Relaxed structures: Cd6S5Te

Hydrostatic pressure was applied to Cd6S5Te. The atoms and the lattice relaxed at each pressure.

Cd6S5Te (R3), at 1.5 GPa, relaxed in HSE06 (VASP):
{"group": "R3", "cell": {"a": 7.29, "c": 20.575}, "sites": [["Cd", "3a", 0, 0, 0.0041], ["Cd", "3a", 0, 0, 0.3255], ["Cd", "3a", 0, 0, 0.6611], ["Cd", "9b", 0.0066, 0.3634, 0.5026], ["S", "3a", 0, 0, 0.1276], ["S", "3a", 0, 0, 0.7867], ["S", "9b", 0.0002, 0.3265, 0.9591], ["Te", "3a", 0, 0, 0.4599]]}

Cd6S5Te (R3), at 1.5 GPa, relaxed in PBEsol (Quantum ESPRESSO):
{"group": "R3", "cell": {"a": 7.22, "c": 20.385}, "sites": [["Cd", "3a", 0, 0, 0.0049], ["Cd", "3a", 0, 0, 0.3254], ["Cd", "3a", 0, 0, 0.66], ["Cd", "9b", 0.008, 0.3658, 0.5028], ["S", "3a", 0, 0, 0.1282], ["S", "3a", 0, 0, 0.7855], ["S", "9b", 0.0005, 0.3258, 0.9591], ["Te", "3a", 0, 0, 0.4603]]}

Cd6S5Te (R3), at 1.5 GPa, relaxed in r2SCAN (VASP):
{"group": "R3", "cell": {"a": 7.283, "c": 20.554}, "sites": [["Cd", "3a", 0, 0, 0.3397], ["Cd", "3a", 0, 0, 0.6747], ["Cd", "3a", 0, 0, 0.9951], ["Cd", "9b", 0.0314, 0.3411, 0.8306], ["S", "3a", 0, 0, 0.2142], ["S", "3a", 0, 0, 0.8718], ["S", "9b", 0.0078, 0.3409, 0.7075], ["Te", "3a", 0, 0, 0.54]]}

Cd6S5Te (R3), at 3 GPa, relaxed in HSE06 (VASP):
{"group": "R3", "cell": {"a": 7.232, "c": 20.42}, "sites": [["Cd", "3a", 0, 0, 0.0048], ["Cd", "3a", 0, 0, 0.3255], ["Cd", "3a", 0, 0, 0.6602], ["Cd", "9b", 0.0078, 0.3647, 0.5027], ["S", "3a", 0, 0, 0.1281], ["S", "3a", 0, 0, 0.7857], ["S", "9b", 0.0004, 0.326, 0.9591], ["Te", "3a", 0, 0, 0.4601]]}

Cd6S5Te (R3), at 3 GPa, relaxed in PBEsol (Quantum ESPRESSO):
{"group": "R3", "cell": {"a": 7.163, "c": 20.236}, "sites": [["Cd", "3a", 0, 0, 0.0059], ["Cd", "3a", 0, 0, 0.3255], ["Cd", "3a", 0, 0, 0.6586], ["Cd", "9b", 0.0096, 0.3676, 0.5029], ["S", "3a", 0, 0, 0.1288], ["S", "3a", 0, 0, 0.7842], ["S", "9b", 0.0009, 0.3251, 0.9592], ["Te", "3a", 0, 0, 0.4606]]}

Cd6S5Te (R3), at 3 GPa, relaxed in r2SCAN (VASP):
{"group": "R3", "cell": {"a": 7.225, "c": 20.404}, "sites": [["Cd", "3a", 0, 0, 0.3409], ["Cd", "3a", 0, 0, 0.6747], ["Cd", "3a", 0, 0, 0.9941], ["Cd", "9b", 0.0329, 0.3427, 0.8305], ["S", "3a", 0, 0, 0.2154], ["S", "3a", 0, 0, 0.8711], ["S", "9b", 0.0089, 0.3417, 0.7075], ["Te", "3a", 0, 0, 0.5398]]}

Cd6S5Te (R3), at 4.5 GPa, relaxed in HSE06 (VASP):
{"group": "R3", "cell": {"a": 7.18, "c": 20.279}, "sites": [["Cd", "3a", 0, 0, 0.0057], ["Cd", "3a", 0, 0, 0.3255], ["Cd", "3a", 0, 0, 0.6591], ["Cd", "9b", 0.0091, 0.3662, 0.5028], ["S", "3a", 0, 0, 0.1287], ["S", "3a", 0, 0, 0.7846], ["S", "9b", 0.0007, 0.3253, 0.9592], ["Te", "3a", 0, 0, 0.4603]]}

Cd6S5Te (R3), at 4.5 GPa, relaxed in PBEsol (Quantum ESPRESSO):
{"group": "R3", "cell": {"a": 7.111, "c": 20.099}, "sites": [["Cd", "3a", 0, 0, 0.0072], ["Cd", "3a", 0, 0, 0.3257], ["Cd", "3a", 0, 0, 0.6568], ["Cd", "9b", 0.0119, 0.37, 0.503], ["S", "3a", 0, 0, 0.1298], ["S", "3a", 0, 0, 0.7825], ["S", "9b", 0.0015, 0.3242, 0.9593], ["Te", "3a", 0, 0, 0.461]]}

Cd6S5Te (R3), at 4.5 GPa, relaxed in r2SCAN (VASP):
{"group": "R3", "cell": {"a": 7.172, "c": 20.268}, "sites": [["Cd", "3a", 0, 0, 0.0071], ["Cd", "3a", 0, 0, 0.3254], ["Cd", "3a", 0, 0, 0.6576], ["Cd", "9b", 0.0113, 0.3682, 0.5029], ["S", "3a", 0, 0, 0.1298], ["S", "3a", 0, 0, 0.7832], ["S", "9b", 0.0011, 0.3241, 0.9593], ["Te", "3a", 0, 0, 0.4605]]}

Cd6S5Te (R3), at 6 GPa, relaxed in HSE06 (VASP):
{"group": "R3", "cell": {"a": 7.131, "c": 20.152}, "sites": [["Cd", "3a", 0, 0, 0.0068], ["Cd", "3a", 0, 0, 0.3256], ["Cd", "3a", 0, 0, 0.6577], ["Cd", "9b", 0.011, 0.368, 0.5029], ["S", "3a", 0, 0, 0.1296], ["S", "3a", 0, 0, 0.7833], ["S", "9b", 0.0012, 0.3244, 0.9593], ["Te", "3a", 0, 0, 0.4606]]}

Cd6S5Te (R3), at 6 GPa, relaxed in PBEsol (Quantum ESPRESSO):
{"group": "R3", "cell": {"a": 7.062, "c": 19.97}, "sites": [["Cd", "3a", 0, 0, 0.3458], ["Cd", "3a", 0, 0, 0.674], ["Cd", "3a", 0, 0, 0.9909], ["Cd", "9b", 0.04, 0.3484, 0.8303], ["S", "3a", 0, 0, 0.2198], ["S", "3a", 0, 0, 0.8686], ["S", "9b", 0.0131, 0.3438, 0.7072], ["Te", "3a", 0, 0, 0.5383]]}

Cd6S5Te (R3), at 6 GPa, relaxed in r2SCAN (VASP):
{"group": "R3", "cell": {"a": 7.122, "c": 20.143}, "sites": [["Cd", "3a", 0, 0, 0.3444], ["Cd", "3a", 0, 0, 0.6746], ["Cd", "3a", 0, 0, 0.9913], ["Cd", "9b", 0.0373, 0.3473, 0.8303], ["S", "3a", 0, 0, 0.2187], ["S", "3a", 0, 0, 0.8689], ["S", "9b", 0.0123, 0.3439, 0.7073], ["Te", "3a", 0, 0, 0.5393]]}
